Crystal record: Pt4Zn3Ge3 (P2/m)

The starting structure is that of Ni2In3 (P-3m1), with In replaced by equal parts of Zn and Ge and Ni replaced by Pt in one ordered arrangement.

Method
We optimised the atoms and lattice with plane-wave PBE in VASP, keeping the symmetry. For comparison we relaxed it with the machine-learned potential PET-OMAD-S.

Computing times, on virtual CPUs of a shared server
Method | k-points | One run
PBE (VASP) | 6×7×4 | 2.3 min on 4 CPUs
SCAN (VASP) | 6×7×4 | 7.1 min on 6 CPUs
PET-OMAD-S | n/a | under 1 s on 1 CPU
One run is the wall time to compute the 10-atom cell from scratch, at fixed geometry with those k-points, plus any analysis of its bands, orbitals and charges, which differs between methods.

The density of states is a broadened average over interpolated bands, and can be 20% or more from the value at the Fermi level itself.

Structure
The crystal is monoclinic (P2/m). Its primitive cell in extended XYZ format, in Å:
10
Lattice="5.3747 0 -0.0073 0 4.2409 0 -0.0108 0 7.4612" pbc="T T T"
Zn 3.476 2.12 6.328
Zn 0 0 0
Zn 1.888 2.12 1.126
Ge 1.924 0 5.114
Ge 3.44 0 2.34
Ge -0.005 2.12 3.731
Pt 0.835 2.12 6.151
Pt 4.384 0 4.818
Pt 0.98 0 2.636
Pt 4.529 2.12 1.303

Properties
Method | Formation energy (eV/atom) | Volume per atom (Å³) | Bulk modulus (GPa) | Density of states at E_F (states/eV per atom)
PBE | −0.390 | 17.01 | n/a | 0.28
PET-OMAD-S | −0.410 | 16.22 | 144 | n/a

It has no band gap in PBE.

Stability
At 0 K, PET-OMAD-S finds no imaginary vibration in a supercell of 40 atoms.